Computed properties of MnPdN2 (I-42d)

MnPdN2 was built from MnNiN2 (I-42d) by replacing Ni by Pd.

Method
r2SCAN: meta-GGA DFT (VASP), gave the structure
PBEsol: plane-wave DFT (Quantum ESPRESSO), relaxed for itself
PET-OMat-S: machine-learned potential, relaxed for itself

Computing times, on virtual CPUs of a shared Intel Xeon server
Method | k-points | One run
r2SCAN (VASP) | 13×13×13 | not given
r2SCAN (GPAW) | 13×13×13 | 14 min on 8 CPUs
PBEsol (Quantum ESPRESSO) | 13×13×13 | not given
SCAN+rVV10 (VASP) | 13×13×13 | not given
rSCAN (VASP) | 13×13×13 | not given
PET-OMat-S | n/a | under 1 s on 1 CPU
One run is the wall time to compute the 8-atom cell from scratch, at fixed geometry with those k-points, plus any analysis of its bands, orbitals and charges, which differs between methods.

The properties listed below are for a state with no moment on Mn. The formation energy's elemental references include antiferromagnetic fcc Mn. The density of states is a broadened average over interpolated bands, and can be 20% or more from the value at the Fermi level itself.

Properties
Property | Method and value
Formation energy (eV/atom) | r2SCAN gives 0.123, PBEsol gives 0.004, PET-OMat-S gives 0.044
Volume per atom (Å³) | r2SCAN gives 11.09, PBEsol gives 10.88, PET-OMat-S gives 11.32
Bulk modulus (GPa) | PET-OMat-S gives 198
Density of states at E_F (states/eV per atom) | r2SCAN gives 0.78, PBEsol gives 0.75

It has no band gap in r2SCAN, and the states at the Fermi level are mainly Mn d and Pd d. In GPAW, r2SCAN gives a formation energy of 0.177 eV/atom. The hybrid HSE06 in the program VASP has no result, as it failed a test of convergence. PBEsol+DMFT in the program w2dynamics has no result, as it moved more charge than its fixed density allows.

Stability
At 0 K, PET-OMat-S finds it unstable, with imaginary vibration in a supercell of 64 atoms (down to 54i cm⁻¹). In r2SCAN it is unstable against its elements.

Structure
The crystal is tetragonal (I-42d). Its primitive cell in POSCAR format:
MnPdN2
1.0
-2.2892 2.2892 4.234
2.2892 -2.2892 4.234
2.2892 2.2892 -4.234
N Mn Pd
4 2 2
Direct
0.5593 0.625 0.4343
0.375 0.8093 0.9343
0.1907 0.125 0.5657
0.875 0.4407 0.0657
0.25 0.75 0.5
0.5 0.5 0
0.75 0.25 0.5
0 0 0